Relaxed structures from a DFT study of Al on Pb's site in PbTiO3 (P4mm)

They can include metastable forms and reference structures, such as a clean host or a free molecule. Learned potentials proposed many of the starting structures, and made any amorphous part.

A periodic cell (36 O, 12 Pb and 12 Ti atoms), relaxed in r2SCAN:
60
Lattice="7.6846 -3.8423 4.4826 3.8423 7.6846 -4.4826 -3.8423 7.6846 4.4826" pbc="T T T"
Pb 3.842 7.685 -4.38
O 3.842 5.762 -2.801
Ti 5.763 5.764 -2.347
O 1.925 1.923 -0.588
O 1.925 5.764 -0.588
O 5.767 5.765 -0.588
O 1.925 9.607 -0.588
Pb 0 3.842 0.103
Pb 3.842 3.842 0.104
Pb 7.685 3.843 0.104
Pb 0 7.685 0.103
Pb 3.841 7.686 0.103
Pb 7.684 7.685 0.104
Pb 0 11.527 0.104
Pb 3.842 11.527 0.104
O 1.918 0 1.682
O 5.76 0 1.682
O 0 1.919 1.682
O 3.842 1.919 1.682
O 7.684 1.918 1.683
O 1.918 3.843 1.683
O 5.761 3.843 1.683
O 9.603 3.843 1.683
O 0 5.762 1.682
O 3.842 5.761 1.682
O 7.684 5.762 1.682
O 1.918 7.685 1.682
O 5.76 7.685 1.682
O 0 9.603 1.682
O 3.842 9.604 1.682
O 1.919 11.527 1.683
Ti 1.921 1.921 2.135
Ti 5.763 1.921 2.135
Ti 9.606 1.921 2.136
Ti 1.921 5.764 2.135
Ti 5.763 5.764 2.135
Ti 9.606 5.764 2.136
Ti 1.921 9.606 2.135
Ti 5.763 9.606 2.135
O 5.767 -1.92 3.894
O 1.925 1.922 3.894
O 5.768 1.922 3.894
O -1.918 5.765 3.895
O 1.925 5.765 3.895
O 5.767 5.765 3.894
O 1.925 9.607 3.894
O 5.768 9.607 3.894
Pb 3.842 3.843 4.586
Pb -0.001 7.686 4.585
Pb 3.842 7.685 4.586
O 5.761 0 6.165
O 3.842 1.919 6.165
O 1.918 3.843 6.165
O 5.761 3.843 6.165
O 0 5.761 6.164
O 3.842 5.762 6.164
O 5.761 7.685 6.165
Ti 5.763 1.921 6.618
Ti 1.921 5.764 6.618
Ti 5.764 5.764 6.618

A periodic cell (1 Al, 36 O, 11 Pb and 12 Ti atoms, charge +1), relaxed in r2SCAN:
60
Lattice="7.6846 -3.8423 4.4826 3.8423 7.6846 -4.4826 -3.8423 7.6846 4.4826" pbc="T T T"
Al 3.84 7.681 -3.113
O 3.841 5.902 -2.863
Ti 5.843 5.706 -2.388
O 1.984 1.96 -0.572
O 1.889 5.728 -0.625
O 5.802 5.742 -0.633
O 1.906 9.646 -0.627
Pb -0.021 3.829 0.032
Pb 7.741 3.845 0.022
Pb 3.868 3.858 0.02
Pb -0.016 11.557 0.033
Pb -0.029 7.687 0.07
Pb 7.673 7.721 0.056
Pb 3.873 11.517 0.058
Pb 3.858 7.705 0.182
O 1.778 0.002 1.615
O 0.001 1.776 1.615
O 5.737 3.834 1.642
O 9.745 3.842 1.618
O 3.827 5.758 1.638
O 5.782 0.007 1.657
O 3.836 1.876 1.656
O 7.692 1.96 1.665
O 1.878 3.839 1.659
O 7.688 5.715 1.675
O -0.006 5.769 1.653
O 1.923 7.689 1.65
O 5.758 7.681 1.656
O -0.003 9.596 1.654
O 3.838 9.61 1.657
O 1.882 11.54 1.671
Ti 9.54 1.847 2.106
Ti 5.762 1.919 2.102
Ti 1.989 1.993 2.083
Ti 5.744 5.742 2.102
Ti 1.898 5.77 2.097
Ti 9.539 5.835 2.101
Ti 1.902 9.603 2.109
Ti 5.78 9.625 2.165
O 1.954 1.947 3.84
O 5.724 -1.874 3.907
O 5.765 1.914 3.859
O -1.865 5.721 3.91
O 1.921 5.778 3.855
O 5.747 5.759 3.858
O 1.908 9.596 3.866
O 5.729 9.565 3.906
Pb 3.825 7.643 4.525
Pb -0.013 7.672 4.508
Pb 3.846 3.848 4.606
O 5.796 -0.001 6.154
O 3.847 1.899 6.178
O 5.772 3.841 6.178
O 1.908 3.855 6.174
O 0.006 5.806 6.154
O 3.857 5.785 6.179
O 5.802 7.686 6.159
Ti 5.763 1.943 6.649
Ti 1.956 5.77 6.646
Ti 5.77 5.742 6.65

A periodic cell (1 Al, 69 O, 22 Pb and 23 Ti atoms, charge +1), relaxed in r2SCAN:
115
Lattice="-11.5269 3.8423 0 0 -11.5269 4.4826 -3.8423 7.6846 8.9651" pbc="T T T"
Al -11.519 3.849 1.382
O -1.77 0.008 1.633
O -11.521 2.071 1.636
O -9.741 3.847 1.636
O -3.839 -1.865 1.685
O -9.642 0.006 1.687
O -5.781 0.018 1.67
O -3.826 1.883 1.686
O -7.683 1.971 1.681
Ti -1.984 -1.981 2.112
Ti -9.617 -1.941 2.129
Ti -5.784 -1.897 2.124
Ti -9.535 1.859 2.116
Ti -5.754 1.929 2.13
Ti -1.974 1.996 2.124
O -5.761 -5.769 3.894
O -1.896 -5.781 3.889
O -9.551 -5.719 3.935
O -9.616 -1.939 3.888
O -5.775 -1.912 3.883
O -1.942 -1.938 3.865
O -9.577 1.902 3.868
O -5.76 1.924 3.886
O -1.935 1.948 3.876
O -9.57 5.785 3.876
Pb -7.702 -7.675 4.531
Pb -3.851 -7.661 4.54
Pb -11.517 -3.859 4.536
Pb -7.659 -3.82 4.555
Pb -3.84 -3.835 4.586
Pb -11.514 0.002 4.582
Pb -7.669 0.005 4.602
Pb -3.847 0.008 4.595
Pb -7.656 3.859 4.604
Pb -3.839 3.871 4.613
Pb -11.517 3.853 4.688
O -5.73 -7.69 6.15
O -11.516 -5.902 6.127
O -1.869 -7.683 6.169
O -7.673 -5.808 6.17
O -3.816 -5.77 6.156
O -5.762 -3.852 6.159
O -9.635 -3.842 6.174
O -1.912 -3.833 6.158
O -11.515 -1.907 6.154
O -7.689 -1.932 6.17
O -3.841 -1.922 6.164
O -9.598 0.01 6.177
O -5.762 0 6.177
O -11.519 1.933 6.168
O -7.679 1.93 6.183
O -3.837 1.923 6.18
O -13.44 3.846 6.168
O -9.602 3.847 6.174
O -5.756 3.846 6.186
O -11.52 5.76 6.176
O -7.674 5.764 6.187
O -13.437 7.689 6.188
Ti -5.727 -5.773 6.612
Ti -9.526 -5.693 6.607
Ti -1.897 -5.739 6.616
Ti -9.607 -1.901 6.63
Ti -5.763 -1.927 6.624
Ti -1.926 -1.923 6.627
Ti -9.591 1.922 6.638
Ti -5.757 1.927 6.636
Ti -13.452 5.779 6.635
Ti -9.584 5.779 6.632
Ti -5.744 5.774 6.677
O -5.74 -5.769 8.367
O -13.434 -1.907 8.371
O -9.607 -1.915 8.386
O -5.754 -1.933 8.378
O -13.451 1.915 8.38
O -9.592 1.936 8.395
O -5.755 1.937 8.394
O -5.801 5.724 8.423
O -13.45 5.778 8.392
O -9.589 5.783 8.392
O -13.394 9.57 8.419
Pb -7.702 3.823 9.044
Pb -3.837 3.867 9.018
Pb -11.504 7.67 9.028
Pb -7.643 7.693 9.013
Pb -11.529 -3.819 9.088
Pb -7.654 -3.833 9.091
Pb -3.835 -3.841 9.115
Pb -11.532 0.004 9.091
Pb -7.671 -0.015 9.087
Pb -3.84 -0.023 9.076
Pb -11.539 3.825 9.087
O -3.839 1.914 10.636
O -11.538 5.779 10.646
O -3.833 -5.772 10.691
O -9.601 -3.84 10.664
O -5.767 -3.846 10.686
O -11.519 -1.917 10.666
O -7.676 -1.922 10.664
O -3.835 -1.911 10.684
O -13.427 0.003 10.686
O -9.592 0.009 10.661
O -5.76 -0.007 10.659
O -11.52 1.931 10.664
O -7.669 1.94 10.656
O -13.444 3.837 10.657
O -9.595 3.862 10.654
O -5.717 3.851 10.653
Ti -9.596 -1.913 11.106
Ti -9.598 1.933 11.098
Ti -5.747 1.901 11.096
Ti -13.446 -1.905 11.156
Ti -5.744 -1.933 11.152
Ti -13.45 1.911 11.154
O -9.598 -1.915 12.868
O -5.8 -1.88 12.898

A periodic cell (69 O, 23 Pb and 23 Ti atoms), relaxed in r2SCAN:
115
Lattice="-11.5269 3.8423 0 0 -11.5269 4.4826 -3.8423 7.6846 8.9651" pbc="T T T"
Pb -11.527 3.843 0.104
O -3.842 -1.922 1.682
O -9.606 -0.001 1.683
O -5.764 0 1.682
O -1.922 -0.001 1.682
O -11.527 1.922 1.682
O -7.684 1.922 1.682
O -3.843 1.921 1.682
O -9.606 3.842 1.682
Ti -9.606 -1.921 2.136
Ti -5.763 -1.921 2.135
Ti -1.921 -1.922 2.136
Ti -9.605 1.922 2.135
Ti -5.763 1.922 2.136
Ti -1.921 1.92 2.137
O -9.605 -5.764 3.893
O -5.762 -5.764 3.893
O -1.921 -5.764 3.895
O -9.605 -1.922 3.894
O -5.762 -1.921 3.893
O -1.921 -1.922 3.894
O -9.605 1.921 3.893
O -5.762 1.921 3.894
O -1.921 1.92 3.895
O -9.606 5.763 3.893
Pb -7.685 -7.684 4.587
Pb -3.843 -7.684 4.586
Pb -11.528 -3.842 4.587
Pb -7.684 -3.841 4.586
Pb -3.843 -3.841 4.587
Pb -11.528 0.001 4.587
Pb -7.685 0.001 4.587
Pb -3.841 0.001 4.587
Pb -11.528 3.844 4.586
Pb -7.686 3.843 4.586
Pb -3.842 3.844 4.587
O -5.763 -7.685 6.164
O -1.922 -7.686 6.165
O -11.527 -5.764 6.164
O -7.684 -5.763 6.164
O -3.842 -5.763 6.164
O -9.606 -3.842 6.164
O -5.763 -3.842 6.165
O -1.921 -3.843 6.165
O -11.527 -1.922 6.165
O -7.684 -1.921 6.164
O -3.842 -1.921 6.165
O -9.606 0 6.165
O -5.763 0 6.164
O -11.527 1.921 6.164
O -7.685 1.921 6.164
O -3.842 1.921 6.165
O -13.448 3.842 6.166
O -9.606 3.843 6.164
O -5.764 3.842 6.164
O -11.527 5.764 6.165
O -7.684 5.764 6.164
O -13.448 7.684 6.165
Ti -9.605 -5.763 6.618
Ti -5.763 -5.763 6.617
Ti -1.921 -5.764 6.618
Ti -9.605 -1.921 6.618
Ti -5.763 -1.921 6.619
Ti -1.92 -1.922 6.619
Ti -9.605 1.922 6.617
Ti -5.763 1.921 6.618
Ti -13.448 5.763 6.619
Ti -9.605 5.764 6.617
Ti -5.763 5.763 6.619
O -5.762 -5.765 8.376
O -13.447 -1.922 8.376
O -9.604 -1.922 8.376
O -5.763 -1.922 8.377
O -13.447 1.92 8.377
O -9.605 1.921 8.376
O -5.763 1.921 8.376
O -13.448 5.763 8.377
O -9.605 5.764 8.375
O -5.763 5.763 8.377
O -13.447 9.605 8.376
Pb -11.527 -3.841 9.069
Pb -7.685 -3.842 9.068
Pb -3.843 -3.842 9.07
Pb -11.527 0.001 9.069
Pb -7.685 0.001 9.069
Pb -3.843 0.001 9.069
Pb -11.528 3.844 9.069
Pb -7.684 3.843 9.069
Pb -3.843 3.843 9.071
Pb -11.528 7.685 9.07
Pb -7.686 7.685 9.069
O -3.842 -5.763 10.648
O -9.606 -3.842 10.647
O -5.764 -3.843 10.647
O -11.527 -1.921 10.647
O -7.685 -1.921 10.647
O -3.843 -1.921 10.647
O -13.448 -0.001 10.648
O -9.606 0 10.647
O -5.764 -0.001 10.648
O -11.527 1.922 10.647
O -7.685 1.922 10.647
O -3.843 1.92 10.648
O -13.449 3.842 10.647
O -9.606 3.842 10.647
O -5.764 3.841 10.648
O -11.527 5.764 10.648
Ti -13.448 -1.922 11.101
Ti -9.606 -1.92 11.101
Ti -5.764 -1.922 11.101
Ti -13.448 1.921 11.101
Ti -9.605 1.922 11.1
Ti -5.763 1.921 11.102
O -9.605 -1.922 12.859
O -5.763 -1.923 12.859

A periodic cell (1 Al, 36 O, 11 Pb and 12 Ti atoms, charge +1), relaxed in r2SCAN:
60
Lattice="7.6846 -3.8423 4.4826 3.8423 7.6846 -4.4826 -3.8423 7.6846 4.4826" pbc="T T T"
Al 3.632 7.455 -3.563
O 3.795 5.81 -2.718
Ti 5.803 5.741 -2.389
O 1.993 1.973 -0.618
O 5.848 5.84 -0.63
O 2.032 9.672 -0.63
O 1.881 5.681 -0.461
Pb 7.664 7.709 0.038
Pb 3.866 11.514 0.037
Pb 3.856 3.832 0.06
Pb 7.687 3.883 0.123
Pb 0.033 7.711 0.111
Pb 0.055 11.531 0.12
Pb 3.972 7.805 0.247
O 1.644 -0.114 1.335
O -0.101 1.623 1.347
O 5.79 -0.007 1.602
O 3.786 1.798 1.626
O 0.005 5.77 1.646
O 7.698 1.915 1.691
O 1.818 3.769 1.655
O 5.741 3.83 1.662
O 3.863 5.731 1.706
O 7.701 5.697 1.709
O 1.941 7.706 1.711
O 0.037 9.616 1.655
O 1.903 11.543 1.69
O 9.673 3.771 1.766
Ti 1.879 1.862 1.913
O 5.824 7.744 1.891
O 3.937 9.66 1.89
Ti 5.743 1.922 2.072
Ti 1.928 5.745 2.059
Ti 9.587 5.777 2.096
Ti 5.766 5.816 2.173
Ti 1.998 9.607 2.184
Ti 9.534 1.838 2.271
Ti 6.014 9.85 2.309
O 1.804 1.753 3.663
O 5.639 -1.885 3.824
O 5.738 1.891 3.829
O -1.865 5.622 3.825
O 1.941 5.759 3.823
O 5.757 5.716 3.928
O 1.894 9.62 3.936
O 6.569 10.395 3.95
Pb -0.061 7.65 4.427
Pb 7.637 -0.092 4.461
Pb 3.921 3.894 4.488
Pb 3.798 7.623 4.576
O 3.871 1.927 6.042
O 1.953 3.865 6.043
O 5.815 -0.041 6.104
O -0.015 5.813 6.095
O 3.858 5.782 6.121
O 5.783 3.837 6.152
O 5.779 7.699 6.158
Ti 5.813 1.911 6.572
Ti 5.789 5.744 6.599
Ti 1.921 5.794 6.57

A periodic cell (36 O, 12 Pb and 12 Ti atoms), relaxed in HSE06:
60
Lattice="7.6846 -3.8423 4.4826 3.8423 7.6846 -4.4826 -3.8423 7.6846 4.4826" pbc="T T T"
Pb 3.841 7.685 -4.344
O 3.842 5.761 -2.804
Ti 5.764 5.764 -2.341
O 1.925 1.921 -0.622
O 1.924 5.764 -0.622
O 5.767 5.764 -0.622
O 1.925 9.606 -0.622
Pb -0.001 3.843 0.139
Pb 3.842 3.844 0.138
Pb 7.684 3.843 0.138
Pb -0.001 7.685 0.138
Pb 3.842 7.685 0.138
Pb 7.684 7.685 0.138
Pb -0.001 11.528 0.139
Pb 3.842 11.528 0.138
O 1.919 0.001 1.679
O 5.761 0.001 1.679
O -0.001 1.919 1.678
O 3.842 1.919 1.678
O 7.684 1.919 1.678
O 1.919 3.843 1.679
O 5.761 3.843 1.679
O 9.603 3.843 1.679
O 0 5.761 1.678
O 3.842 5.761 1.678
O 7.684 5.761 1.679
O 1.919 7.685 1.679
O 5.761 7.685 1.679
O 0 9.604 1.678
O 3.842 9.604 1.678
O 1.919 11.527 1.678
Ti 1.921 1.922 2.142
Ti 5.764 1.922 2.142
Ti 9.606 1.922 2.142
Ti 1.921 5.764 2.142
Ti 5.763 5.764 2.142
Ti 9.606 5.764 2.142
Ti 1.921 9.607 2.142
Ti 5.764 9.606 2.142
O 5.767 -1.921 3.86
O 1.925 1.921 3.861
O 5.767 1.921 3.861
O -1.918 5.764 3.86
O 1.925 5.764 3.86
O 5.767 5.764 3.86
O 1.925 9.606 3.861
O 5.767 9.606 3.861
Pb 3.842 3.843 4.621
Pb -0.001 7.685 4.621
Pb 3.842 7.685 4.621
O 5.761 0 6.161
O 3.842 1.919 6.161
O 1.919 3.843 6.161
O 5.761 3.843 6.161
O -0.001 5.761 6.161
O 3.842 5.761 6.161
O 5.761 7.685 6.161
Ti 5.764 1.922 6.624
Ti 1.921 5.764 6.624
Ti 5.764 5.764 6.624

A periodic cell (1 Al, 36 O, 11 Pb and 12 Ti atoms, charge +1), relaxed in HSE06:
60
Lattice="7.6846 -3.8423 4.4826 3.8423 7.6846 -4.4826 -3.8423 7.6846 4.4826" pbc="T T T"
Al 3.838 7.683 -3.076
O 3.841 5.903 -2.841
Ti 5.844 5.699 -2.379
O 1.88 5.719 -0.653
O 5.81 5.725 -0.661
O 1.892 9.657 -0.654
O 1.978 1.955 -0.612
Pb -0.024 3.825 0.065
Pb 7.742 3.843 0.058
Pb 3.871 3.864 0.058
Pb -0.023 7.687 0.11
Pb 7.665 7.724 0.089
Pb 3.88 11.513 0.093
Pb -0.016 11.558 0.068
Pb 3.854 7.704 0.202
O 1.776 -0.003 1.636
O 5.785 0.008 1.643
O -0.003 1.778 1.639
O 3.832 1.878 1.65
O 5.737 3.832 1.635
O 9.743 3.844 1.638
O 3.827 5.76 1.632
O 1.929 7.688 1.648
O 5.755 7.677 1.647
O 3.838 9.608 1.649
O 7.694 1.958 1.658
O 1.882 3.835 1.658
O 7.688 5.719 1.667
O -0.004 5.771 1.653
O 0.001 9.597 1.654
O 1.885 11.537 1.666
Ti 9.536 1.847 2.114
Ti 5.763 1.918 2.102
Ti 1.99 1.992 2.091
Ti 5.746 5.739 2.105
Ti 1.897 5.769 2.103
Ti 9.534 5.839 2.114
Ti 1.902 9.601 2.114
Ti 5.782 9.624 2.161
O 5.764 1.909 3.821
O 1.961 1.954 3.811
O 1.918 5.777 3.823
O 5.753 5.758 3.821
O 1.91 9.601 3.834
O 5.731 -1.871 3.866
O -1.869 5.729 3.871
O 5.736 9.575 3.864
Pb -0.017 7.672 4.541
Pb 3.851 3.85 4.637
Pb 3.82 7.644 4.557
O 5.794 -0.004 6.149
O 0.001 5.803 6.148
O 3.848 1.9 6.168
O 5.77 3.842 6.172
O 1.91 3.854 6.169
O 3.857 5.787 6.169
O 5.8 7.692 6.151
Ti 5.765 1.944 6.649
Ti 5.772 5.744 6.649
Ti 1.954 5.774 6.643

A periodic cell (1 Al, 36 O, 11 Pb and 12 Ti atoms, net moment 1 μB), relaxed in HSE06:
60
Lattice="7.6846 -3.8423 4.4826 3.8423 7.6846 -4.4826 -3.8423 7.6846 4.4826" pbc="T T T"
Al 3.824 7.669 -3.07
O 3.819 5.884 -2.844
Ti 5.843 5.693 -2.387
O 1.856 5.719 -0.663
O 5.821 5.729 -0.667
O 1.882 9.656 -0.661
O 1.979 1.961 -0.626
Pb -0.002 3.821 0.092
Pb 3.841 3.84 0.103
Pb 7.733 3.843 0.051
Pb -0.024 7.679 0.105
Pb 7.652 7.748 0.067
Pb 3.907 11.497 0.079
Pb -0.013 11.559 0.062
Pb 3.868 7.716 0.197
O 1.762 -0.053 1.625
O 5.799 -0.004 1.636
O -0.054 1.764 1.628
O 3.903 1.905 1.619
O 7.696 1.947 1.622
O 5.776 3.849 1.634
O 9.723 3.825 1.633
O 1.906 3.91 1.632
O 7.693 5.733 1.645
O 3.849 5.791 1.64
O 1.925 7.699 1.622
O 5.769 7.677 1.641
O -0.004 9.597 1.645
O 3.83 9.609 1.649
O -0.012 5.794 1.654
O 1.882 11.528 1.653
Ti 9.522 1.841 2.105
Ti 5.743 1.923 2.093
Ti 5.755 5.739 2.102
Ti 1.906 5.751 2.099
Ti 9.533 5.842 2.102
Ti 1.897 9.595 2.104
Ti 5.786 9.622 2.121
Ti 1.952 1.955 2.181
O 5.761 1.911 3.819
O 1.922 5.772 3.827
O 5.77 5.765 3.819
O 1.918 9.591 3.823
O 5.737 9.569 3.828
O 5.738 -1.87 3.857
O -1.874 5.73 3.867
O 1.954 1.955 3.978
Pb 3.811 7.637 4.543
Pb 3.832 3.829 4.608
Pb -0.025 7.69 4.571
O 5.792 7.685 6.135
O 5.796 0.003 6.154
O 3.861 1.908 6.165
O 5.766 3.846 6.168
O 1.914 3.861 6.167
O 0.003 5.796 6.15
O 3.859 5.781 6.162
Ti 5.773 1.945 6.645
Ti 5.766 5.741 6.632
Ti 1.956 5.78 6.636

A periodic cell (36 O, 12 Pb and 12 Ti atoms), relaxed in DD-RSH-CAM:
60
Lattice="7.6846 -3.8423 4.4826 3.8423 7.6846 -4.4826 -3.8423 7.6846 4.4826" pbc="T T T"
Pb 3.841 7.685 -4.33
O 3.842 5.762 -2.804
Ti 5.764 5.764 -2.342
O 1.924 1.921 -0.635
O 1.924 5.763 -0.635
O 5.767 5.764 -0.635
O 1.924 9.606 -0.635
Pb -0.001 3.843 0.153
Pb 3.841 3.843 0.153
Pb 7.684 3.843 0.152
Pb -0.001 7.685 0.153
Pb 3.842 7.685 0.152
Pb 7.684 7.685 0.152
Pb -0.001 11.528 0.153
Pb 3.841 11.528 0.153
O 1.919 0.001 1.678
O 5.762 0.001 1.679
O 0 1.92 1.678
O 3.842 1.92 1.678
O 7.684 1.919 1.678
O 1.919 3.843 1.679
O 5.762 3.843 1.679
O 9.604 3.843 1.679
O 0 5.762 1.678
O 3.842 5.762 1.678
O 7.684 5.762 1.678
O 1.919 7.685 1.679
O 5.762 7.685 1.679
O 0 9.604 1.678
O 3.842 9.604 1.678
O 1.919 11.528 1.679
Ti 1.921 1.922 2.141
Ti 5.764 1.922 2.141
Ti 9.606 1.922 2.141
Ti 1.921 5.764 2.141
Ti 5.763 5.764 2.141
Ti 9.606 5.764 2.141
Ti 1.921 9.606 2.141
Ti 5.763 9.606 2.141
O 5.767 -1.921 3.847
O 1.924 1.921 3.848
O 5.767 1.921 3.847
O -1.918 5.764 3.847
O 1.925 5.764 3.847
O 5.767 5.763 3.847
O 1.924 9.606 3.847
O 5.767 9.606 3.847
Pb 3.842 3.843 4.635
Pb -0.001 7.685 4.635
Pb 3.841 7.685 4.635
O 5.761 0 6.161
O 3.842 1.92 6.161
O 1.92 3.843 6.161
O 5.762 3.843 6.161
O 0 5.762 6.161
O 3.842 5.762 6.161
O 5.762 7.685 6.161
Ti 5.763 1.922 6.623
Ti 1.921 5.764 6.623
Ti 5.763 5.764 6.623

A periodic cell (1 Al, 36 O, 11 Pb and 12 Ti atoms, charge +1), relaxed in DD-RSH-CAM:
60
Lattice="7.6846 -3.8423 4.4826 3.8423 7.6846 -4.4826 -3.8423 7.6846 4.4826" pbc="T T T"
Al 3.838 7.683 -3.042
O 3.84 5.911 -2.827
Ti 5.842 5.699 -2.38
O 1.876 5.713 -0.666
O 5.813 5.72 -0.674
O 1.888 9.661 -0.667
O 1.98 1.958 -0.626
Pb -0.023 3.826 0.076
Pb 7.743 3.844 0.069
Pb 3.873 3.866 0.07
Pb -0.024 7.687 0.125
Pb 7.664 7.726 0.1
Pb 3.881 11.511 0.105
Pb -0.017 11.558 0.08
Pb 3.853 7.703 0.221
O 1.768 -0.003 1.649
O 5.783 0.008 1.639
O 3.832 1.881 1.648
O 5.74 3.833 1.634
O 3.83 5.763 1.632
O 1.93 7.689 1.648
O 5.755 7.678 1.645
O 3.838 9.606 1.648
O -0.003 1.769 1.652
O 7.695 1.956 1.656
O 1.884 3.834 1.657
O 9.751 3.844 1.653
O 7.691 5.721 1.665
O -0.003 5.771 1.651
O 0 9.597 1.654
O 1.886 11.538 1.664
Ti 9.536 1.848 2.114
Ti 5.763 1.918 2.097
Ti 1.989 1.991 2.089
Ti 5.75 5.739 2.101
Ti 1.898 5.767 2.098
Ti 9.535 5.838 2.113
Ti 1.901 9.603 2.111
Ti 5.782 9.624 2.159
O 5.765 1.907 3.803
O 1.965 1.957 3.796
O 1.916 5.778 3.806
O 5.755 5.757 3.805
O 1.908 9.602 3.818
O 5.728 -1.868 3.85
O -1.866 5.726 3.857
O 5.734 9.573 3.85
Pb 3.818 7.641 4.568
Pb -0.018 7.673 4.552
Pb 3.852 3.851 4.653
O 5.793 -0.006 6.147
O -0.003 5.801 6.145
O 5.798 7.694 6.15
O 3.848 1.902 6.168
O 5.771 3.842 6.174
O 1.911 3.853 6.17
O 3.855 5.786 6.17
Ti 5.767 1.941 6.646
Ti 5.772 5.747 6.646
Ti 1.949 5.774 6.639

A periodic cell (1 Al, 36 O, 11 Pb and 12 Ti atoms, net moment 1 μB), relaxed in DD-RSH-CAM:
60
Lattice="7.6846 -3.8423 4.4826 3.8423 7.6846 -4.4826 -3.8423 7.6846 4.4826" pbc="T T T"
Al 3.823 7.668 -3.028
O 3.816 5.891 -2.83
Ti 5.843 5.695 -2.383
O 1.837 5.712 -0.673
O 5.831 5.723 -0.676
O 1.871 9.662 -0.668
O 1.974 1.96 -0.645
Pb 0.01 3.815 0.114
Pb 3.826 3.823 0.124
Pb 7.735 3.841 0.059
Pb -0.026 7.681 0.118
Pb 7.658 7.749 0.082
Pb 3.906 11.498 0.091
Pb -0.02 11.561 0.07
Pb 3.87 7.714 0.217
O 1.753 -0.054 1.647
O 5.801 -0.003 1.629
O 3.905 1.904 1.621
O 7.696 1.945 1.618
O 5.775 3.848 1.633
O 9.73 3.822 1.644
O 1.908 3.911 1.638
O 7.698 5.729 1.642
O 3.85 5.795 1.64
O 1.929 7.697 1.62
O 5.77 7.673 1.629
O -0.006 9.599 1.641
O 3.826 9.607 1.634
O -0.055 1.754 1.653
O -0.012 5.795 1.655
O 1.88 11.533 1.652
Ti 9.524 1.841 2.105
Ti 5.752 1.92 2.088
Ti 5.763 5.738 2.092
Ti 1.902 5.756 2.099
Ti 9.536 5.842 2.107
Ti 1.893 9.601 2.091
Ti 5.787 9.625 2.095
Ti 1.949 1.95 2.205
O 5.738 -1.872 3.838
O 5.764 1.909 3.802
O 1.922 5.774 3.814
O 5.779 5.768 3.798
O 1.922 9.589 3.799
O 5.737 9.569 3.789
O -1.88 5.732 3.855
O 1.962 1.958 3.999
Pb 3.834 3.827 4.626
Pb 3.814 7.639 4.555
Pb -0.032 7.701 4.588
O 0.001 5.798 6.15
O 5.79 7.686 6.133
O 5.798 0.002 6.16
O 3.865 1.909 6.154
O 5.768 3.847 6.164
O 1.912 3.866 6.153
O 3.858 5.781 6.154
Ti 5.773 1.947 6.645
Ti 5.764 5.743 6.625
Ti 1.956 5.781 6.629
